Crystal record: InAu2Sb3 (P3m1)

InAu2Sb3 was modelled from InGa2Sb3 (P3m1; itself made from GaSb by substitution) by replacing Ga by Au.

How was it computed?
The geometry is from PBE (VASP, 450 eV cutoff) under symmetry constraints. Values from the machine-learned potential PET-OMAD-S follow a separate relaxation.

Computing times, on virtual CPUs of a shared server
Method | k-points | One run
PBE (VASP) | 10×10×4 | 3.6 min on 1 CPU
PET-OMAD-S | n/a | under 1 s on 1 CPU
One run is the wall time to compute the 6-atom cell from scratch, at fixed geometry with those k-points, plus any analysis of its bands, orbitals and charges, which differs between methods.

A machine-learned potential finds that this structure, once disturbed, distorts and gains at least 47 meV per atom. The density of states is a broadened average over interpolated bands, and can be 20% or more from the value at the Fermi level itself.

Where are the atoms?
{"space_group": "P3m1 (No. 156)", "abc_angstrom": [4.544, 4.544, 10.687], "angles": [90, 90, 120], "sites": [["Au", "1a", 0, 0, 0.0152], ["Au", "1c", 0.6667, 0.3333, 0.3375], ["In", "1b", 0.3333, 0.6667, 0.6605], ["Sb", "1c", 0.6667, 0.3333, 0.0826], ["Sb", "1b", 0.3333, 0.6667, 0.3908], ["Sb", "1a", 0, 0, 0.7635]]}

What does the calculation predict?
Property | Method and value
Formation energy (eV/atom) | PBE gives 0.061, PET-OMAD-S gives 0.142
Volume per atom (Å³) | PBE gives 31.85, PET-OMAD-S gives 30.22
Bulk modulus (GPa) | PET-OMAD-S gives 56
Density of states at E_F (states/eV per atom) | PBE gives 0.55

It has no band gap in PBE, and the states at the Fermi level are mainly Sb p and Au d.

What is known of its stability?
At 0 K, PET-OMAD-S finds no imaginary vibration in a supercell of 24 atoms. In PBE it is unstable against its elements.